Relaxed structures: Er2Sn2O7

In Er2Sn2O7, one O atom in 28 (next to 4 Er) was replaced by N, S or Cl. All runs used one cell of 44 atoms, in which the atoms and the lattice relaxed.

Er2Sn2O7 (Fd-3m), spin-polarized, relaxed in PBEsol:
{"group": "Fd-3m", "origin": 2, "cell": {"a": 10.345}, "sites": [["Er", "16c", 0, 0, 0], ["O", "8a", 0.125, 0.125, 0.125], ["O", "48f", 0.0904, 0.375, 0.875], ["Sn", "16d", 0, 0, 0.5]]}

N substituting for O (next to 4 Er) in Er2Sn2O7 (Fd-3m), 1 in 28, spin-polarized, relaxed in PBEsol:
{"group": "P-4m2", "cell": {"a": 7.316, "c": 10.34}, "sites": [["Er", "4j", 0, 0.2496, 0.8747], ["Er", "4k", 0.2513, 0.5, 0.6241], ["N", "1c", 0.5, 0.5, 0.5], ["O", "1a", 0, 0, 0], ["O", "2e", 0, 0, 0.2839], ["O", "2f", 0.5, 0.5, 0.2142], ["O", "2g", 0, 0.5, 0.0338], ["O", "2g", 0, 0.5, 0.465], ["O", "2g", 0, 0.5, 0.7484], ["O", "4h", 0.2842, 0.2842, 0], ["O", "4i", 0.2147, 0.2147, 0.5], ["O", "8l", 0.2153, 0.2843, 0.2496], ["Sn", "4j", 0, 0.2501, 0.3748], ["Sn", "4k", 0.2498, 0.5, 0.1249]]}
